Relaxed structures: BiCuSeO

Films of BiCuSeO with (100) faces were cut to different thicknesses. Each has the bulk's composition, and bare surfaces. Indices refer to the conventional cell of the ordered crystal (P4/nmm). The in-plane lattice was held at the bulk's, and all atoms relaxed.

BiCuSeO (P4/nmm), relaxed in PBE (VASP):
{"group": "P4/nmm", "origin": 2, "cell": {"a": 3.955, "c": 9.104}, "sites": [["Bi", "2c", 0.25, 0.25, 0.8603], ["Cu", "2b", 0.25, 0.75, 0.5], ["O", "2a", 0.25, 0.75, 0], ["Se", "2c", 0.25, 0.25, 0.3271]]}

The (100) surface of BiCuSeO (P4/nmm), 4.0 Å film, relaxed in PBE (VASP):
8
Lattice="3.9545 0 0 0 9.1054 0 0 0 14.9776" pbc="T T F"
Se 0 2.922 6.4
O 1.977 9.043 6.486
Bi 0 7.816 6.853
Cu 1.977 4.058 7.05
Cu 0 5.047 7.928
Bi 1.977 1.29 8.124
O 0 0.063 8.491
Se 1.977 6.183 8.578

The (100) surface of BiCuSeO (P4/nmm), 5.9 Å film, relaxed in PBE (VASP):
12
Lattice="3.9545 0 0 0 9.1054 0 0 0 16.9552" pbc="T T F"
Se 0 3.204 6.227
O 1.977 9.094 6.577
Bi 0 7.977 6.657
Cu 1.977 4.332 6.964
O 0 0.09 8.478
Bi 1.977 1.419 8.478
Cu 0 3.886 8.478
Se 1.977 6.281 8.478
Cu 1.977 4.332 9.991
Bi 0 7.977 10.298
O 1.977 9.094 10.379
Se 0 3.204 10.729

The (100) surface of BiCuSeO (P4/nmm), 7.9 Å film, relaxed in PBE (VASP):
16
Lattice="3.9545 0 0 0 9.1054 0 0 0 18.9328" pbc="T T F"
Se 0 2.885 6.424
O 1.977 8.911 6.446
Bi 0 7.755 6.683
Cu 1.977 4.088 7.025
Bi 1.977 1.216 8.154
Se 1.977 6.108 8.307
O 0 9.004 8.419
Cu 0 4.311 8.569
Cu 1.977 4.794 10.364
O 1.977 0.101 10.514
Se 0 2.998 10.625
Bi 0 7.889 10.779
Cu 0 5.018 11.908
Bi 1.977 1.35 12.249
O 0 0.195 12.487
Se 1.977 6.22 12.509
